Orthorhombic Nb3Rh3Co2 from first principles

The starting structure is that of Hf3Rh5 (Pbam), with the Rh on one of its sites replaced by Co, and Hf replaced by Nb.

VASP relaxed the atoms and the lattice in PBE, with PBE PAW potentials (Co, Nb_pv, Rh_pv), a 520 eV cutoff, Gaussian smearing of 0.1 eV and 5×3×7 k-points along the computed cell's own vectors. The spins are collinear and spin–orbit coupling is left out, so no moment has an orbital part. An atom's moment is the part within a sphere round it, so the atoms' moments needn't add up to the cell's. In a test, a search of spin orders like the one below ended with antiparallel spins for three in four known antiferromagnets, and with parallel ones for seven in eight ferromagnets.

Computing times, on virtual CPUs of a shared server
Method | k-points | Work | Runs | Total CPU time
PBE (VASP) | 5×3×7 | 1 cell of 16 atoms, relaxed | 4 | 2.5 h
A total includes any relaxation, mostly from another method's geometry, and further runs for band edges, spin states, other properties or references, whose cells and meshes can differ.

The PBE formation energy is against the pure elements, each relaxed by the same method, and has no fitted corrections. In a test on known compounds, such values lay typically 0.05 eV per atom from measured enthalpies, and over 0.18 in one case of ten. It doesn't show whether the crystal is stable against other compounds.

The crystal is orthorhombic (Pbam). Its 16-atom cell in fractional coordinates:
a, b, c = 5.493, 10.975, 3.904 Å; α, β, γ = 90°, 90°, 90°
Co 0.225 0.88 0.5
Co 0.775 0.12 0.5
Co 0.725 0.62 0.5
Co 0.275 0.38 0.5
Nb 0.2038 0.638 0.5
Nb 0.7962 0.362 0.5
Nb 0.7038 0.862 0.5
Nb 0.2962 0.138 0.5
Nb 0.5 0.5 0
Nb 0 0 0
Rh 0.4651 0.7498 0
Rh 0.5349 0.2502 0
Rh 0 0.5 0
Rh 0.5 0 0
Rh 0.0349 0.2498 0
Rh 0.9651 0.7502 0

Spin moments in μB, in the same order of atoms:
PBE: 0.31 0.31 0.31 0.31 0.01 0.01 0.01 0.01 0.10 0.10 0.04 0.04 0.02 0.02 0.04 0.04

Net spin moment of the 16-atom cell: PBE gives 1.67 μB
Formation energy: PBE gives −0.258 eV/atom
Volume: PBE gives 14.71 Å³ per atom

In PBE the state given has parallel spins, and no gap or one of under 0.1 eV. Its spins started with sizes of 2.5 μB on Co. The crystal was first relaxed from a start with parallel spins, and two other patterns of signs were then tried at that geometry. The first state is the one given. The nearest other had antiparallel spins that cancel, and lay within 1 meV per atom of Co of it, above or below. So small a difference leaves the true order open. The relaxation kept the symmetry of the atoms and their starting spins. Any distortions of under 0.02 Å were then averaged out.